Relaxed structures: WReS2Se2

Biaxial strain was applied to WReS2Se2 in the (001) plane. Positive strain is tensile. Indices refer to the conventional cell of the ordered crystal (Pm). The atoms and the rest of the lattice relaxed, so that the only stress is the imposed one.

WReS2Se2 (Pm), relaxed in PBE+D3(BJ) (VASP):
{"group": "Pm", "cell": {"a": 5.55, "b": 3.185, "c": 12.472, "beta": 90.68}, "sites": [["Re", "1a", 0.1378, 0, 0.2553], ["Re", "1a", 0.8509, 0, 0.7447], ["S", "1a", 0.1661, 0, 0.6176], ["S", "1a", 0.832, 0, 0.3856], ["S", "1b", 0.6668, 0.5, 0.6237], ["S", "1b", 0.6723, 0.5, 0.8653], ["Se", "1a", 0.1748, 0, 0.8877], ["Se", "1a", 0.8234, 0, 0.1092], ["Se", "1b", 0.3297, 0.5, 0.1237], ["Se", "1b", 0.3355, 0.5, 0.3871], ["W", "1b", 0.3229, 0.5, 0.7442], ["W", "1b", 0.6879, 0.5, 0.2558]]}

WReS2Se2 (Pm), +1.5% biaxial strain in the (001) plane, relaxed in PBE+D3(BJ) (VASP):
{"group": "Pm", "cell": {"a": 5.633, "b": 3.233, "c": 12.351, "beta": 90.74}, "sites": [["Re", "1a", 0.1336, 0, 0.2552], ["Re", "1a", 0.8465, 0, 0.7448], ["S", "1a", 0.1658, 0, 0.6199], ["S", "1a", 0.8312, 0, 0.3859], ["S", "1b", 0.6684, 0.5, 0.6239], ["S", "1b", 0.6743, 0.5, 0.8648], ["Se", "1a", 0.1747, 0, 0.8858], ["Se", "1a", 0.8221, 0, 0.1088], ["Se", "1b", 0.3293, 0.5, 0.1254], ["Se", "1b", 0.3355, 0.5, 0.3854], ["W", "1b", 0.3278, 0.5, 0.7444], ["W", "1b", 0.6907, 0.5, 0.2557]]}

WReS2Se2 (Pm), +3% biaxial strain in the (001) plane, relaxed in PBE+D3(BJ) (VASP):
{"group": "Pm", "cell": {"a": 5.716, "b": 3.281, "c": 12.253, "beta": 90.76}, "sites": [["Re", "1a", 0.1326, 0, 0.2551], ["Re", "1a", 0.8417, 0, 0.7449], ["S", "1a", 0.1652, 0, 0.622], ["S", "1a", 0.8309, 0, 0.3853], ["S", "1b", 0.6699, 0.5, 0.6243], ["S", "1b", 0.6758, 0.5, 0.8644], ["Se", "1a", 0.174, 0, 0.8838], ["Se", "1a", 0.8216, 0, 0.1093], ["Se", "1b", 0.3291, 0.5, 0.1266], ["Se", "1b", 0.3352, 0.5, 0.3843], ["W", "1b", 0.3324, 0.5, 0.7445], ["W", "1b", 0.6915, 0.5, 0.2556]]}

WReS2Se2 (Pm), +4.5% biaxial strain in the (001) plane, relaxed in PBE+D3(BJ) (VASP):
{"group": "Pm", "cell": {"a": 5.8, "b": 3.328, "c": 12.164, "beta": 90.75}, "sites": [["Re", "1a", 0.1349, 0, 0.255], ["Re", "1a", 0.8384, 0, 0.7449], ["S", "1a", 0.1644, 0, 0.6235], ["S", "1a", 0.8316, 0, 0.3837], ["S", "1b", 0.6705, 0.5, 0.6248], ["S", "1b", 0.6759, 0.5, 0.8638], ["Se", "1a", 0.1728, 0, 0.8823], ["Se", "1a", 0.8224, 0, 0.1109], ["Se", "1b", 0.3293, 0.5, 0.1273], ["Se", "1b", 0.3349, 0.5, 0.3838], ["W", "1b", 0.3346, 0.5, 0.7445], ["W", "1b", 0.6904, 0.5, 0.2556]]}

WReS2Se2 (Pm), +4.5% biaxial strain in the (001) plane, other dimensions held, relaxed in PBE+D3(BJ) (VASP):
{"group": "Pm", "cell": {"a": 5.8, "b": 3.328, "c": 12.472, "beta": 90.71}, "sites": [["Re", "1a", 0.1344, 0, 0.2549], ["Re", "1a", 0.8391, 0, 0.745], ["S", "1a", 0.165, 0, 0.6263], ["S", "1a", 0.8312, 0, 0.3807], ["S", "1b", 0.6706, 0.5, 0.6278], ["S", "1b", 0.676, 0.5, 0.861], ["Se", "1a", 0.1726, 0, 0.8796], ["Se", "1a", 0.8229, 0, 0.1137], ["Se", "1b", 0.329, 0.5, 0.1301], ["Se", "1b", 0.3346, 0.5, 0.3808], ["W", "1b", 0.3342, 0.5, 0.7447], ["W", "1b", 0.6905, 0.5, 0.2554]]}
